Relaxed structures: PbI2

In a sheet of PbI2, every I atom was replaced by Cl or Br. Each began in the structure of PbI2, and the atoms and the in-plane lattice relaxed within its symmetry.

A sheet of PbI2, relaxed in PW91 (SIESTA):
3
Lattice="4.6643 0 0 -2.3321 4.0394 0 0 0 16.7847" pbc="T T F"
I 2.332 1.346 6.508
Pb 0 2.693 8.392
I 0 0 10.276

A sheet of PbCl2, relaxed in PW91 (SIESTA):
3
Lattice="4.4102 0 0 -2.2051 3.8193 0 0 0 16.3544" pbc="T T F"
Cl 2.205 1.273 6.676
Pb 0 2.546 8.177
Cl 0 0 9.678

A sheet of PbBr2, relaxed in PW91 (SIESTA):
3
Lattice="4.4933 0 0 -2.2466 3.8913 0 0 0 16.5307" pbc="T T F"
Br 2.247 1.297 6.584
Pb 0 2.594 8.265
Br 0 0 9.947
